Relaxed structures: InGaAlAs3

In InGaAlAs3, every Ga atom was replaced by B, Au or Tl. Each began in the structure of InGaAlAs3, and the atoms and the lattice relaxed within its symmetry.

InGaAlAs3 (Cm), relaxed in PBE+D3(BJ) (CP2K):
{"group": "Cm", "cell": {"a": 13.662, "b": 4.115, "c": 5.839, "beta": 115.29}, "sites": [["Al", "2a", 0.3353, 0, 0.3355], ["As", "2a", 0.1672, 0, 0.9443], ["As", "2a", 0.3417, 0.5, 0.5767], ["As", "2a", 0.4912, 0, 0.2299], ["Ga", "2a", 0.4977, 0.5, 0.9983], ["In", "2a", 0.1669, 0.5, 0.6652]]}

InBAlAs3 (Cm), relaxed in PBE+D3(BJ) (CP2K):
{"group": "Cm", "cell": {"a": 12.947, "b": 3.838, "c": 5.638, "beta": 115.69}, "sites": [["Al", "2a", 0.3393, 0, 0.3398], ["As", "2a", 0.152, 0, 0.9584], ["As", "2a", 0.3588, 0.5, 0.6209], ["As", "2a", 0.4895, 0, 0.1828], ["B", "2a", 0.4982, 0.5, 0.991], ["In", "2a", 0.1622, 0.5, 0.6572]]}

InAuAlAs3 (Cm), relaxed in PBEsol (Quantum ESPRESSO):
{"group": "Cm", "cell": {"a": 13.858, "b": 4.149, "c": 5.639, "beta": 112.94}, "sites": [["Al", "2a", 0.3365, 0, 0.3361], ["As", "2a", 0.1689, 0, 0.3896], ["As", "2a", 0.338, 0.5, 0.0985], ["As", "2a", 0.49, 0, 0.7528], ["Au", "2a", 0.0004, 0, 0.0018], ["In", "2a", 0.1663, 0.5, 0.6713]]}

InAuAlAs3 (Cm), relaxed in PBE+D3(BJ) (CP2K):
{"group": "Cm", "cell": {"a": 13.878, "b": 4.15, "c": 5.688, "beta": 112.83}, "sites": [["Al", "2a", 0.336, 0, 0.3359], ["As", "2a", 0.1691, 0, 0.3899], ["As", "2a", 0.3383, 0.5, 0.1019], ["As", "2a", 0.4886, 0, 0.7475], ["Au", "2a", 0.0008, 0, 0.0011], ["In", "2a", 0.1673, 0.5, 0.6736]]}

InTlAlAs3 (Cm), relaxed in PBEsol (Quantum ESPRESSO):
{"group": "Cm", "cell": {"a": 14.041, "b": 4.234, "c": 6.001, "beta": 115.3}, "sites": [["Al", "2a", 0.3328, 0, 0.3328], ["As", "2a", 0.1765, 0, 0.9353], ["As", "2a", 0.3305, 0.5, 0.5509], ["As", "2a", 0.493, 0, 0.2644], ["In", "2a", 0.17, 0.5, 0.6703], ["Tl", "2a", 0.4972, 0.5, 0.9962]]}

InTlAlAs3 (Cm), relaxed in PBE+D3(BJ) (CP2K):
{"group": "Cm", "cell": {"a": 14.108, "b": 4.248, "c": 6.035, "beta": 115.32}, "sites": [["Al", "2a", 0.3328, 0, 0.3325], ["As", "2a", 0.1773, 0, 0.9372], ["As", "2a", 0.3303, 0.5, 0.5482], ["As", "2a", 0.4925, 0, 0.2658], ["In", "2a", 0.1704, 0.5, 0.6709], ["Tl", "2a", 0.4967, 0.5, 0.9954]]}

InAuAlAs3 (Cm), held on the lattice of InGaAlAs3, relaxed in r2SCAN (our DFT code):
{"group": "Cm", "cell": {"a": 13.628, "b": 4.105, "c": 5.822, "beta": 115.26}, "sites": [["Al", "2a", 0.3335, 0, 0.3345], ["As", "2a", 0.1683, 0, 0.9399], ["As", "2a", 0.3404, 0.5, 0.5703], ["As", "2a", 0.4911, 0, 0.2344], ["Au", "2a", 0.4978, 0.5, 0.0046], ["In", "2a", 0.169, 0.5, 0.6663]]}

InAuAlAs3 (Cm), held on the lattice of InGaAlAs3, relaxed in PBEsol (Quantum ESPRESSO):
{"group": "Cm", "cell": {"a": 13.608, "b": 4.102, "c": 5.812, "beta": 115.25}, "sites": [["Al", "2a", 0.3337, 0, 0.3349], ["As", "2a", 0.1675, 0, 0.9397], ["As", "2a", 0.341, 0.5, 0.5731], ["As", "2a", 0.4913, 0, 0.2329], ["Au", "2a", 0.498, 0.5, 0.0041], ["In", "2a", 0.1686, 0.5, 0.6654]]}

InAuAlAs3 (Cm), held on the lattice of InGaAlAs3, relaxed in PBE+D3(BJ) (CP2K):
{"group": "Cm", "cell": {"a": 13.661, "b": 4.116, "c": 5.836, "beta": 115.28}, "sites": [["Al", "2a", 0.3334, 0, 0.3342], ["As", "2a", 0.168, 0, 0.941], ["As", "2a", 0.3412, 0.5, 0.57], ["As", "2a", 0.4905, 0, 0.2349], ["Au", "2a", 0.4977, 0.5, 0.0041], ["In", "2a", 0.1693, 0.5, 0.6658]]}
